Computed properties of SnPb2SiO8 (P2/m)

SnPb2SiO8 was derived from SnGe2SiO8 (P2/m; itself made from SnO2 by substitution) by replacing Ge by Pb.

Method
Structure relaxed by HSE06 in our DFT code. Relaxed separately: r2SCAN (our DFT code) and the machine-learned potential MACE-MPA-0.

Computing times, on virtual CPUs of a shared AMD EPYC server
Method | k-points | One run
HSE06 (our DFT code) | 6×8×3 | 90 s on 2 CPUs
HSE06 (VASP) | 4×5×2 | not given
r2SCAN (our DFT code) | 6×8×3 | 50 s on 1 CPU
SCAN (VASP) | 6×8×3 | not given
PBE0 (VASP) | 3×5×2 | not given
MACE-MPA-0 | n/a | under 1 s on 1 CPU
One run is the wall time to compute the 12-atom cell from scratch, at fixed geometry with those k-points, plus any analysis of its bands, orbitals and charges, which differs between methods. Semilocal runs correct the energies, forces and stresses of HSE06 (VASP) for a coarse k-mesh, and a single run's time leaves them out.

A machine-learned potential finds that this structure, once disturbed, distorts and gains at least 81 meV per atom. Spin-orbit coupling is left out of the properties listed below, though the crystal holds Pb.

Structure
The crystal is monoclinic, P2/m (No. 10), with a = 4.701 Å, b = 3.160 Å, c = 9.491 Å, β = 91.2°. Its sites are O 2n (0.175, 1/2, 0.419), 2n (0.813, 1/2, 0.099), 2m (0.309, 0, 0.158), 2m (0.257, 0, 0.631); Si 1c (0, 0, 1/2); Pb 2n (0.508, 1/2, 0.268); Sn 1a (0, 0, 0).

Properties
Property | Method and value
Band gap (eV) | HSE06 gives 1.64, r2SCAN gives 0.42
Formation energy (eV/atom) | HSE06 gives −1.342, r2SCAN gives −1.530, MACE-MPA-0 gives −1.522
Volume per atom (Å³) | HSE06 gives 11.75, r2SCAN gives 11.89, MACE-MPA-0 gives 12.40
Bulk modulus (GPa) | MACE-MPA-0 gives 165

In HSE06 the gap is direct; the valence edge is mainly O p; the conduction edge is mainly Pb s and O s. PBE0 typically makes a semiconductor's gap 0.5 eV too wide. The hybrid PBE0 in the program VASP disagrees on the band gap, giving 2.33 eV.

Stability
At 0 K, PBEsol in our DFT code finds it unstable, with imaginary vibration at the zone centre (down to 131i cm⁻¹).